Relaxed structures: Ga3As2Sb

Shear strain was applied to Ga3As2Sb between [11-20] and [1-100]. The strain is the decrease of the right angle between them, in hundredths of a radian. Indices refer to the conventional cell of the ordered crystal (P3m1). On the cubic axes of the simpler crystal in which As and Sb aren't told apart, [11-20] is of the type <110> and [1-100] is of the type <211>. Only the atoms relaxed in the strained cells.

Ga3As2Sb (P3m1), +2.25% shear strain between [11-20] and [1-100], relaxed in PBEsol (ABINIT):
6
Lattice="2.0976 3.5869 0 2.0174 -3.5406 0 0 0 -10.0815" pbc="T T T"
Ga 4.103 0.045 -9.939
As 0.011 0.002 -7.495
Ga 2.068 1.213 -6.724
As 2.073 1.211 -4.266
Ga 2.034 -1.165 -3.491
Sb 2.055 -1.167 -0.849

Ga3As2Sb (P3m1), +4.5% shear strain between [11-20] and [1-100], relaxed in PBEsol (ABINIT):
6
Lattice="2.1377 3.61 0 1.9773 -3.5174 0 0 0 -10.0815" pbc="T T T"
Ga 4.095 0.089 -9.937
As 0.018 0.004 -7.494
Ga 2.077 1.239 -6.724
As 2.09 1.234 -4.265
Ga 2.011 -1.141 -3.494
Sb 2.054 -1.146 -0.851

Ga3As2Sb (P3m1), +6.75% shear strain between [11-20] and [1-100], relaxed in PBEsol (ABINIT):
6
Lattice="2.1778 3.6332 0 1.9372 -3.4943 0 0 0 -10.0815" pbc="T T T"
Ga 4.081 0.136 -9.933
As 0.029 0.002 -7.493
Ga 2.088 1.262 -6.723
As 2.109 1.256 -4.266
Ga 1.99 -1.117 -3.497
Sb 2.048 -1.122 -0.853
